Relaxed structures: In3NP2

In In3NP2, every In atom was replaced by Al or Ga. Each began in the structure of In3NP2, and the atoms and the lattice relaxed within its symmetry.

In3NP2 (P3m1), relaxed in PBEsol (VASP):
{"group": "P3m1", "cell": {"a": 3.942, "c": 9.764}, "sites": [["In", "1a", 0, 0, 0.221], ["In", "1b", "1/3", "2/3", 0.5813], ["In", "1c", "2/3", "1/3", 0.9428], ["N", "1a", 0, 0, 0.9993], ["P", "1b", "1/3", "2/3", 0.3234], ["P", "1c", "2/3", "1/3", 0.6823]]}

In3NP2 (P3m1), relaxed in PBE (GPAW):
{"group": "P3m1", "cell": {"a": 3.998, "c": 9.857}, "sites": [["In", "1a", 0, 0, 0.2219], ["In", "1b", "1/3", "2/3", 0.5816], ["In", "1c", "2/3", "1/3", 0.9422], ["N", "1a", 0, 0, 0.0001], ["P", "1b", "1/3", "2/3", 0.3229], ["P", "1c", "2/3", "1/3", 0.6813]]}

In3NP2 (P3m1), relaxed in LDA (CP2K):
{"group": "P3m1", "cell": {"a": 3.917, "c": 9.71}, "sites": [["In", "1a", 0, 0, 0.221], ["In", "1b", "1/3", "2/3", 0.5813], ["In", "1c", "2/3", "1/3", 0.9428], ["N", "1a", 0, 0, 0.9991], ["P", "1b", "1/3", "2/3", 0.3234], ["P", "1c", "2/3", "1/3", 0.6824]]}

Ga3NP2 (P3m1), relaxed in PBE (GPAW):
{"group": "P3m1", "cell": {"a": 3.712, "c": 9.119}, "sites": [["Ga", "1a", 0, 0, 0.2209], ["Ga", "1b", "1/3", "2/3", 0.5824], ["Ga", "1c", "2/3", "1/3", 0.9428], ["N", "1a", 0, 0, 0.0013], ["P", "1b", "1/3", "2/3", 0.3217], ["P", "1c", "2/3", "1/3", 0.6809]]}
